Relaxed structures: Na3CoO2

In Na3CoO2, one Na atom in 24 (11-fold site) was replaced by Li or Mg. All runs used one cell of 48 atoms, in which the atoms and the lattice relaxed.

Li substituting for Na (11-fold site) in Na3CoO2 (P42/mnm), 1 in 24, spin-polarized, relaxed in HSE06:
{"group": "Imm2", "cell": {"a": 9.252, "b": 13.051, "c": 13.291}, "sites": [["Co", "4c", 0.2463, 0.5, 0.1729], ["Co", "4c", 0.2476, 0.5, 0.8248], ["Co", "4d", 0, 0.1649, 0.9981], ["Co", "4d", 0, 0.3231, 0.5013], ["Li", "2a", 0, 0, 0.865], ["Na", "2a", 0, 0, 0.1492], ["Na", "2b", 0, 0.5, 0.3546], ["Na", "2b", 0, 0.5, 0.6464], ["Na", "4d", 0, 0.1508, 0.6846], ["Na", "4d", 0, 0.1604, 0.3165], ["Na", "4d", 0, 0.3331, 0.8154], ["Na", "4d", 0, 0.3404, 0.1818], ["Na", "8e", 0.2477, 0.1446, 0.4996], ["Na", "8e", 0.2494, 0.1772, 0.8404], ["Na", "8e", 0.2499, 0.3154, 0.6598], ["O", "4d", 0, 0.1459, 0.8663], ["O", "4d", 0, 0.1714, 0.1303], ["O", "4d", 0, 0.3258, 0.6335], ["O", "4d", 0, 0.3288, 0.3692], ["O", "8e", 0.2469, 0.3657, 0.829], ["O", "8e", 0.2478, 0.3662, 0.17]]}

Li substituting for Na (11-fold site) in Na3CoO2 (P42/mnm), 1 in 24, spin-polarized, relaxed in PBEsol:
{"group": "Imm2", "cell": {"a": 9.321, "b": 12.905, "c": 13.114}, "sites": [["Co", "4c", 0.2466, 0.5, 0.8217], ["Co", "4c", 0.2478, 0.5, 0.1806], ["Co", "4d", 0, 0.1704, 0.0023], ["Co", "4d", 0, 0.3177, 0.4985], ["Li", "2a", 0, 0, 0.1302], ["Na", "2a", 0, 0, 0.8612], ["Na", "2b", 0, 0.5, 0.3588], ["Na", "2b", 0, 0.5, 0.6348], ["Na", "4d", 0, 0.1461, 0.3162], ["Na", "4d", 0, 0.1542, 0.6836], ["Na", "4d", 0, 0.337, 0.1827], ["Na", "4d", 0, 0.3464, 0.8177], ["Na", "8e", 0.2475, 0.1382, 0.5005], ["Na", "8e", 0.2498, 0.1773, 0.154], ["Na", "8e", 0.25, 0.3163, 0.346], ["O", "4d", 0, 0.1503, 0.1332], ["O", "4d", 0, 0.176, 0.8708], ["O", "4d", 0, 0.3213, 0.3669], ["O", "4d", 0, 0.3244, 0.6302], ["O", "8e", 0.2471, 0.3661, 0.1753], ["O", "8e", 0.248, 0.3665, 0.8258]]}

Li substituting for Na (11-fold site) in Na3CoO2 (P42/mnm), 1 in 24, spin-polarized, relaxed in r2SCAN:
{"group": "Imm2", "cell": {"a": 9.255, "b": 12.943, "c": 13.197}, "sites": [["Co", "4c", 0.2463, 0.5, 0.8244], ["Co", "4c", 0.2478, 0.5, 0.178], ["Co", "4d", 0, 0.168, 0.0019], ["Co", "4d", 0, 0.3203, 0.4989], ["Li", "2a", 0, 0, 0.1336], ["Na", "2a", 0, 0, 0.8534], ["Na", "2b", 0, 0.5, 0.3556], ["Na", "2b", 0, 0.5, 0.6427], ["Na", "4d", 0, 0.1486, 0.3154], ["Na", "4d", 0, 0.1575, 0.6838], ["Na", "4d", 0, 0.3345, 0.1845], ["Na", "4d", 0, 0.343, 0.8172], ["Na", "8e", 0.2483, 0.141, 0.5003], ["Na", "8e", 0.2494, 0.1777, 0.1573], ["Na", "8e", 0.2498, 0.3158, 0.3426], ["O", "4d", 0, 0.1487, 0.1341], ["O", "4d", 0, 0.1736, 0.8692], ["O", "4d", 0, 0.3237, 0.3662], ["O", "4d", 0, 0.3265, 0.6316], ["O", "8e", 0.2469, 0.3655, 0.173], ["O", "8e", 0.2481, 0.3659, 0.8278]]}

Mg substituting for Na (11-fold site) in Na3CoO2 (P42/mnm), 1 in 24, spin-polarized, relaxed in HSE06:
{"group": "Imm2", "cell": {"a": 9.269, "b": 13.123, "c": 13.306}, "sites": [["Co", "4c", 0.247, 0.5, 0.8251], ["Co", "4c", 0.2481, 0, 0.6765], ["Co", "4d", 0, 0.1705, 0.9995], ["Co", "4d", 0, 0.3214, 0.501], ["Mg", "2a", 0, 0, 0.8678], ["Na", "2a", 0, 0, 0.1409], ["Na", "2b", 0, 0.5, 0.3645], ["Na", "2b", 0, 0.5, 0.6434], ["Na", "4d", 0, 0.1545, 0.6805], ["Na", "4d", 0, 0.1587, 0.3148], ["Na", "4d", 0, 0.3356, 0.8136], ["Na", "4d", 0, 0.3424, 0.1846], ["Na", "8e", 0.2468, 0.1432, 0.4998], ["Na", "8e", 0.2475, 0.3205, 0.3399], ["Na", "8e", 0.2499, 0.1839, 0.1596], ["O", "4d", 0, 0.1507, 0.8653], ["O", "4d", 0, 0.1746, 0.1319], ["O", "4d", 0, 0.3262, 0.6331], ["O", "4d", 0, 0.327, 0.3689], ["O", "8e", 0.2465, 0.3664, 0.8291], ["O", "8e", 0.249, 0.3668, 0.1701]]}

Mg substituting for Na (11-fold site) in Na3CoO2 (P42/mnm), 1 in 24, spin-polarized, relaxed in PBEsol:
{"group": "Imm2", "cell": {"a": 9.309, "b": 12.964, "c": 13.079}, "sites": [["Co", "4c", 0.2444, 0, 0.6867], ["Co", "4c", 0.2474, 0.5, 0.8205], ["Co", "4d", 0, 0.1677, 0.9967], ["Co", "4d", 0, 0.3176, 0.5009], ["Mg", "2a", 0, 0, 0.8589], ["Na", "2a", 0, 0, 0.136], ["Na", "2b", 0, 0.5, 0.3683], ["Na", "2b", 0, 0.5, 0.6416], ["Na", "4d", 0, 0.1517, 0.6774], ["Na", "4d", 0, 0.1523, 0.317], ["Na", "4d", 0, 0.3378, 0.8174], ["Na", "4d", 0, 0.3458, 0.1845], ["Na", "8e", 0.2485, 0.3637, 0.0008], ["Na", "8e", 0.2486, 0.3184, 0.3467], ["Na", "8e", 0.2493, 0.1822, 0.1535], ["O", "4d", 0, 0.1525, 0.8616], ["O", "4d", 0, 0.1766, 0.1284], ["O", "4d", 0, 0.3235, 0.3689], ["O", "4d", 0, 0.3237, 0.6328], ["O", "8e", 0.2471, 0.3666, 0.8252], ["O", "8e", 0.2494, 0.3674, 0.1761]]}

Mg substituting for Na (11-fold site) in Na3CoO2 (P42/mnm), 1 in 24, spin-polarized, relaxed in r2SCAN:
{"group": "Imm2", "cell": {"a": 9.261, "b": 13.013, "c": 13.187}, "sites": [["Co", "4c", 0.2464, 0, 0.3192], ["Co", "4c", 0.2473, 0.5, 0.1778], ["Co", "4d", 0, 0.1735, 0.0015], ["Co", "4d", 0, 0.3185, 0.499], ["Mg", "2a", 0, 0, 0.1328], ["Na", "2a", 0, 0, 0.8619], ["Na", "2b", 0, 0.5, 0.3569], ["Na", "2b", 0, 0.5, 0.6331], ["Na", "4d", 0, 0.1527, 0.3197], ["Na", "4d", 0, 0.1559, 0.6854], ["Na", "4d", 0, 0.3365, 0.1856], ["Na", "4d", 0, 0.3447, 0.8147], ["Na", "8e", 0.2476, 0.1396, 0.5], ["Na", "8e", 0.2481, 0.3198, 0.6573], ["Na", "8e", 0.2498, 0.1835, 0.8431], ["O", "4d", 0, 0.1535, 0.1362], ["O", "4d", 0, 0.1769, 0.8686], ["O", "4d", 0, 0.3242, 0.3663], ["O", "4d", 0, 0.3252, 0.6318], ["O", "8e", 0.247, 0.3662, 0.1732], ["O", "8e", 0.2491, 0.3667, 0.8274]]}
